Relaxed structures: VPt2S6

In VPt2S6, one V atom in 4 was replaced by Cr, Fe or Sb. All runs used one cell of 36 atoms, in which the atoms and the lattice relaxed.

VPt2S6 (P-3m1), spin-polarized, relaxed in r2SCAN+rVV10:
{"group": "P-3m1", "cell": {"a": 3.484, "c": 15.861}, "sites": [["Pt", "2c", 0, 0, 0.3318], ["S", "2d", "1/3", "2/3", 0.0837], ["S", "2d", "1/3", "2/3", 0.4117], ["S", "2d", "1/3", "2/3", 0.7477], ["V", "1a", 0, 0, 0]]}

VPt2S6 (P-3m1), spin-polarized, relaxed in rVV10:
{"group": "P-3m1", "cell": {"a": 3.548, "c": 15.669}, "sites": [["Pt", "2c", 0, 0, 0.3341], ["S", "2d", "1/3", "2/3", 0.2522], ["S", "2d", "1/3", "2/3", 0.584], ["S", "2d", "1/3", "2/3", 0.9152], ["V", "1a", 0, 0, 0]]}

Cr substituting for V in VPt2S6 (P-3m1), 1 in 4, spin-polarized, relaxed in r2SCAN+rVV10:
{"group": "P-3m1", "cell": {"a": 6.992, "c": 15.634}, "sites": [["Cr", "1a", 0, 0, 0], ["Pt", "2c", 0, 0, 0.331], ["Pt", "6i", 0, 0.5, 0.3311], ["S", "2d", "1/3", "2/3", 0.2507], ["S", "2d", "1/3", "2/3", 0.5883], ["S", "2d", "1/3", "2/3", 0.9149], ["S", "6i", 0.1666, 0.3333, 0.4116], ["S", "6i", 0.1667, 0.3334, 0.7492], ["S", "6i", 0.1672, 0.3344, 0.0831], ["V", "3e", 0, 0.5, 0]]}

Cr substituting for V in VPt2S6 (P-3m1), 1 in 4, spin-polarized, relaxed in rVV10:
{"group": "P-3m1", "cell": {"a": 7.113, "c": 15.546}, "sites": [["Cr", "1a", 0, 0, 0], ["Pt", "2c", 0, 0, 0.3335], ["Pt", "6i", 0.0001, 0.5, 0.3335], ["S", "2d", "1/3", "2/3", 0.2512], ["S", "2d", "1/3", "2/3", 0.5843], ["S", "2d", "1/3", "2/3", 0.9142], ["S", "6i", 0.1666, 0.3333, 0.7487], ["S", "6i", 0.1666, 0.3333, 0.4156], ["S", "6i", 0.167, 0.334, 0.0836], ["V", "3e", 0, 0.5, 0]]}

Fe substituting for V in VPt2S6 (P-3m1), 1 in 4, spin-polarized, relaxed in r2SCAN+rVV10:
{"group": "P-3m1", "cell": {"a": 7.003, "c": 15.673}, "sites": [["Fe", "1a", 0, 0, 0], ["Pt", "2c", 0, 0, 0.332], ["Pt", "6i", 0.0001, 0.5, 0.6683], ["S", "2d", "1/3", "2/3", 0.2515], ["S", "2d", "1/3", "2/3", 0.5883], ["S", "2d", "1/3", "2/3", 0.9157], ["S", "6i", 0.165, 0.33, 0.082], ["S", "6i", 0.1665, 0.3331, 0.7481], ["S", "6i", 0.1667, 0.3335, 0.4119], ["V", "3e", 0, 0.5, 0]]}

Fe substituting for V in VPt2S6 (P-3m1), 1 in 4, spin-polarized, relaxed in rVV10:
{"group": "P-3m1", "cell": {"a": 7.106, "c": 15.542}, "sites": [["Fe", "1a", 0, 0, 0], ["Pt", "2c", 0, 0, 0.3332], ["Pt", "6i", 0.0001, 0.5, 0.3329], ["S", "2d", "1/3", "2/3", 0.2503], ["S", "2d", "1/3", "2/3", 0.5849], ["S", "2d", "1/3", "2/3", 0.9142], ["S", "6i", 0.1639, 0.3278, 0.0822], ["S", "6i", 0.1665, 0.333, 0.7492], ["S", "6i", 0.1667, 0.3334, 0.4153], ["V", "3e", 0, 0.5, 0]]}

Sb substituting for V in VPt2S6 (P-3m1), 1 in 4, spin-polarized, relaxed in r2SCAN+rVV10:
{"group": "P-3m1", "cell": {"a": 7.04, "c": 16.003}, "sites": [["Pt", "2c", 0, 0, 0.3375], ["Pt", "6i", 0.0001, 0.5001, 0.6622], ["S", "2d", "1/3", "2/3", 0.2601], ["S", "2d", "1/3", "2/3", 0.5845], ["S", "2d", "1/3", "2/3", 0.9169], ["S", "6i", 0.1665, 0.333, 0.4153], ["S", "6i", 0.167, 0.3339, 0.7402], ["S", "6i", 0.1728, 0.3457, 0.0859], ["Sb", "1a", 0, 0, 0], ["V", "3e", 0, 0.5, 0]]}

Sb substituting for V in VPt2S6 (P-3m1), 1 in 4, spin-polarized, relaxed in rVV10:
{"group": "P-3m1", "cell": {"a": 7.188, "c": 15.601}, "sites": [["Pt", "2c", 0, 0, 0.337], ["Pt", "6i", 0.0003, 0.5001, 0.6628], ["S", "2d", "1/3", "2/3", 0.2569], ["S", "2d", "1/3", "2/3", 0.5822], ["S", "2d", "1/3", "2/3", 0.9143], ["S", "6i", 0.1666, 0.3331, 0.4176], ["S", "6i", 0.1669, 0.3337, 0.7437], ["S", "6i", 0.1796, 0.3591, 0.0874], ["Sb", "1a", 0, 0, 0], ["V", "3e", 0, 0.5, 0]]}
